Relaxed structures: FeCo3Ni2

Films of FeCo3Ni2 with (11-20) faces were cut to different thicknesses. Each has the bulk's composition, and bare surfaces. The in-plane lattice was held at the bulk's, and all atoms relaxed.

FeCo3Ni2 (P3m1), spin-polarized, relaxed in r2SCAN:
{"group": "P3m1", "cell": {"a": 2.477, "c": 12.26}, "sites": [["Co", "1b", "1/3", "2/3", 0.0052], ["Co", "1b", "1/3", "2/3", 0.4985], ["Co", "1c", "2/3", "1/3", 0.6613], ["Fe", "1a", 0, 0, 0.8324], ["Ni", "1a", 0, 0, 0.3338], ["Ni", "1c", "2/3", "1/3", 0.1688]]}

The (11-20) surface of FeCo3Ni2 (P3m1), 3.7 Å film, spin-polarized, relaxed in PBEsol:
18
Lattice="12.0811 0 0 0 4.2539 0 0 0 15.456" pbc="T T F"
Fe 2.013 3.558 6.535
Co 4.059 0.744 6.619
Ni 10.067 0.691 6.58
Co 6.044 2.128 6.61
Co 12.068 2.1 6.616
Ni 8.039 3.546 6.577
Co 6.082 0.015 7.728
Fe 2.001 1.42 7.728
Ni 8.053 1.426 7.728
Ni 10.05 2.813 7.728
Co 4.066 2.868 7.728
Co 12.021 4.207 7.728
Co 4.059 0.744 8.837
Co 6.044 2.128 8.846
Co 12.068 2.1 8.84
Ni 10.067 0.691 8.876
Ni 8.039 3.546 8.879
Fe 2.013 3.558 8.921

The (11-20) surface of FeCo3Ni2 (P3m1), 3.7 Å film, spin-polarized, relaxed in r2SCAN:
18
Lattice="12.2601 0 0 0 4.2896 0 0 0 15.456" pbc="T T F"
Fe 2.019 3.647 6.475
Ni 10.237 0.611 6.592
Co 4.072 0.886 6.614
Co 12.246 2.01 6.6
Co 6.127 2.188 6.63
Ni 8.173 3.529 6.591
Co 6.218 0.051 7.728
Ni 8.202 1.408 7.728
Fe 2.024 1.496 7.728
Ni 10.196 2.744 7.728
Co 4.105 3.067 7.728
Co 12.237 4.099 7.728
Co 4.072 0.886 8.842
Co 6.127 2.188 8.826
Ni 10.237 0.611 8.864
Co 12.246 2.01 8.856
Ni 8.173 3.529 8.865
Fe 2.019 3.647 8.981

The (11-20) surface of FeCo3Ni2 (P3m1), 4.9 Å film, spin-polarized, relaxed in PBEsol:
24
Lattice="12.0811 0 0 0 4.2539 0 0 0 16.6841" pbc="T T F"
Fe 2.009 3.562 6.465
Ni 10.078 0.675 6.613
Co 4.045 0.796 6.643
Ni 8.035 3.534 6.613
Co 12.08 2.039 6.655
Co 6.047 2.162 6.662
Co 6.025 0.032 7.681
Fe 2.02 1.432 7.671
Ni 8.056 1.416 7.676
Ni 10.069 2.792 7.677
Co 4.023 2.921 7.66
Co 0 4.161 7.658
Ni 10.069 0.665 9.008
Co 4.023 0.794 9.024
Co 0 2.035 9.026
Co 6.025 2.159 9.003
Ni 8.056 3.543 9.008
Fe 2.02 3.559 9.013
Co 6.047 0.035 10.022
Co 4.045 2.923 10.041
Co 12.08 4.166 10.029
Ni 8.035 1.407 10.071
Ni 10.078 2.802 10.072
Fe 2.009 1.435 10.219

The (11-20) surface of FeCo3Ni2 (P3m1), 4.9 Å film, spin-polarized, relaxed in r2SCAN:
24
Lattice="12.2601 0 0 0 4.2896 0 0 0 16.6841" pbc="T T F"
Fe 1.973 3.775 6.335
Ni 10.258 0.571 6.624
Co 4.008 0.892 6.65
Co 0.004 1.972 6.553
Ni 8.17 3.479 6.63
Co 6.137 2.174 6.691
Ni 8.209 1.344 7.645
Co 4.106 3.073 7.629
Co 6.152 0.032 7.675
Fe 2.025 1.667 7.656
Ni 10.229 2.709 7.651
Co 0.03 4.049 7.652
Ni 10.229 0.564 9.033
Co 0.03 1.904 9.032
Co 6.152 2.177 9.009
Ni 8.209 3.489 9.039
Fe 2.025 3.811 9.028
Co 4.106 0.928 9.055
Co 6.137 0.029 9.993
Co 4.008 3.037 10.034
Ni 8.17 1.334 10.054
Ni 10.258 2.716 10.06
Co 0.004 4.117 10.131
Fe 1.973 1.63 10.349

The (11-20) surface of FeCo3Ni2 (P3m1), 6.1 Å film, spin-polarized, relaxed in PBEsol:
30
Lattice="12.0811 0 0 0 4.2539 0 0 0 17.9121" pbc="T T F"
Fe 2.003 3.568 6.459
Co 4.058 0.742 6.619
Ni 10.069 0.691 6.604
Co 0.001 2.086 6.632
Co 6.048 2.138 6.627
Ni 8.041 3.541 6.604
Co 6.042 0.016 7.686
Fe 2.026 1.434 7.655
Ni 8.047 1.416 7.692
Ni 10.061 2.815 7.688
Co 4.046 2.875 7.688
Co 12.054 4.201 7.676
Co 4.048 0.739 8.956
Ni 10.072 0.69 8.956
Co 6.012 2.128 8.956
Co 12.075 2.095 8.956
Ni 8.043 3.544 8.956
Fe 2.016 3.569 8.956
Co 6.042 0.016 10.226
Ni 8.047 1.416 10.221
Ni 10.061 2.815 10.224
Co 4.046 2.875 10.224
Co 12.054 4.201 10.236
Fe 2.026 1.434 10.257
Co 4.058 0.742 11.293
Ni 10.069 0.691 11.308
Co 0.001 2.086 11.28
Co 6.048 2.138 11.285
Ni 8.041 3.541 11.309
Fe 2.003 3.568 11.453

The (11-20) surface of FeCo3Ni2 (P3m1), 6.1 Å film, spin-polarized, relaxed in r2SCAN:
30
Lattice="12.2601 0 0 0 4.2896 0 0 0 17.9121" pbc="T T F"
Fe 1.951 3.764 6.306
Co 12.248 2.003 6.531
Ni 10.228 0.596 6.618
Co 4.017 0.796 6.644
Ni 8.188 3.504 6.611
Co 6.121 2.141 6.652
Fe 2.03 1.669 7.61
Co 0.014 4.105 7.642
Co 6.198 0.005 7.7
Ni 8.191 1.372 7.683
Ni 10.219 2.74 7.693
Co 4.11 3.007 7.675
Ni 10.243 0.593 8.956
Co 4.153 0.86 8.956
Co 12.253 1.994 8.956
Co 6.115 2.16 8.956
Ni 8.181 3.51 8.956
Fe 2.058 3.827 8.956
Co 6.198 0.005 10.212
Ni 8.191 1.372 10.229
Ni 10.219 2.74 10.219
Co 4.11 3.007 10.237
Fe 2.03 1.669 10.302
Co 0.014 4.105 10.27
Ni 10.228 0.596 11.294
Co 4.017 0.796 11.268
Co 6.121 2.141 11.26
Ni 8.188 3.504 11.301
Co 12.248 2.003 11.381
Fe 1.951 3.764 11.606

The (11-20) surface of FeCo3Ni2 (P3m1), 7.4 Å film, spin-polarized, relaxed in PBEsol:
36
Lattice="12.0811 0 0 0 4.2539 0 0 0 19.1401" pbc="T T F"
Fe 1.996 3.563 6.453
Co 4.056 0.747 6.637
Ni 10.059 0.695 6.607
Co 6.051 2.136 6.642
Co 12.065 2.08 6.646
Ni 8.047 3.537 6.607
Co 6.049 0.019 7.677
Fe 2.018 1.432 7.65
Ni 8.047 1.417 7.719
Ni 10.062 2.816 7.718
Co 4.05 2.874 7.666
Co 12.059 4.199 7.656
Fe 2.026 3.563 8.932
Co 4.047 0.745 8.972
Ni 10.076 0.689 8.961
Co 0.001 2.087 8.979
Co 6.02 2.14 8.967
Ni 8.041 3.548 8.965
Co 6.02 0.013 10.173
Fe 2.026 1.436 10.208
Ni 8.041 1.421 10.175
Ni 10.076 2.816 10.179
Co 4.047 2.871 10.168
Co 0.001 4.214 10.161
Ni 10.062 0.689 11.422
Ni 8.047 3.543 11.421
Co 4.05 0.747 11.474
Co 6.049 2.146 11.463
Co 12.059 2.072 11.484
Fe 2.018 3.559 11.49
Co 6.051 0.009 12.498
Ni 8.047 1.41 12.533
Ni 10.059 2.822 12.534
Co 4.056 2.873 12.504
Co 12.065 4.207 12.495
Fe 1.996 1.436 12.687

The (11-20) surface of FeCo3Ni2 (P3m1), 7.4 Å film, spin-polarized, relaxed in r2SCAN:
36
Lattice="12.2601 0 0 0 4.2896 0 0 0 19.1401" pbc="T T F"
Fe 1.931 3.812 6.228
Co 12.224 1.974 6.485
Ni 10.217 0.568 6.619
Ni 8.181 3.478 6.633
Co 4.004 0.786 6.677
Co 6.095 2.123 6.676
Fe 1.998 1.725 7.54
Co 0.026 4.077 7.576
Co 6.181 0.009 7.687
Ni 8.192 1.345 7.7
Ni 10.23 2.702 7.721
Co 4.087 3 7.653
Co 0.028 1.967 8.949
Fe 2.062 3.887 8.896
Ni 10.26 0.571 8.953
Co 4.146 0.891 8.997
Co 6.149 2.187 8.984
Ni 8.2 3.507 8.963
Co 4.146 3.035 10.143
Co 6.149 0.042 10.157
Ni 8.2 1.362 10.177
Fe 2.062 1.742 10.244
Ni 10.26 2.716 10.187
Co 0.028 4.112 10.192
Ni 10.23 0.557 11.419
Ni 8.192 3.49 11.44
Co 4.087 0.855 11.487
Co 6.181 2.154 11.453
Co 0.026 1.932 11.564
Fe 1.998 3.87 11.6
Ni 8.181 1.333 12.508
Ni 10.217 2.713 12.521
Co 4.004 2.93 12.463
Co 6.095 4.267 12.464
Co 12.224 4.118 12.655
Fe 1.931 1.667 12.912
